Relaxed structures: Ti6IrCo

Shear strain was applied to Ti6IrCo between [110] and [001]. The strain is the decrease of the right angle between them, in hundredths of a radian. Indices refer to the conventional cell of the ordered crystal (I4/mmm). On the tetragonal axes of the simpler crystal in which Co and Ir aren't told apart, [001] is of the type <001> and [110] is of the type <100>. Only the atoms relaxed in the strained cells.

Ti6IrCo (I4/mmm), spin-polarized, relaxed in PBEsol (VASP):
{"group": "I4/mmm", "cell": {"a": 4.248, "c": 13.276}, "sites": [["Co", "2a", 0, 0, 0], ["Ir", "2b", 0, 0, 0.5], ["Ti", "4e", 0, 0, 0.2497], ["Ti", "8g", 0, 0.5, 0.1146]]}

Ti6IrCo (I4/mmm), +2.25% shear strain between [110] and [001], spin-polarized, relaxed in PBEsol (VASP):
{"group": "C2/m", "cell": {"a": 6.007, "b": 6.007, "c": 7.224, "beta": 113.27}, "sites": [["Co", "2a", 0, 0, 0], ["Ir", "2b", 0, 0.5, 0], ["Ti", "4i", 0.2498, 0, 0.4995], ["Ti", "8j", 0.1349, 0.2494, 0.7708]]}

Ti6IrCo (I4/mmm), +4.5% shear strain between [110] and [001], spin-polarized, relaxed in PBEsol (VASP):
{"group": "C2/m", "cell": {"a": 6.009, "b": 6.007, "c": 7.163, "beta": 112.19}, "sites": [["Co", "2a", 0, 0, 0], ["Ir", "2b", 0, 0.5, 0], ["Ti", "4i", 0.2498, 0, 0.4994], ["Ti", "8j", 0.1343, 0.2488, 0.7708]]}

Ti6IrCo (I4/mmm), +6.75% shear strain between [110] and [001], spin-polarized, relaxed in PBEsol (VASP):
{"group": "C2/m", "cell": {"a": 6.01, "b": 6.007, "c": 7.103, "beta": 111.1}, "sites": [["Co", "2a", 0, 0, 0], ["Ir", "2b", 0, 0.5, 0], ["Ti", "4i", 0.2497, 0, 0.4994], ["Ti", "8j", 0.1339, 0.2482, 0.7708]]}
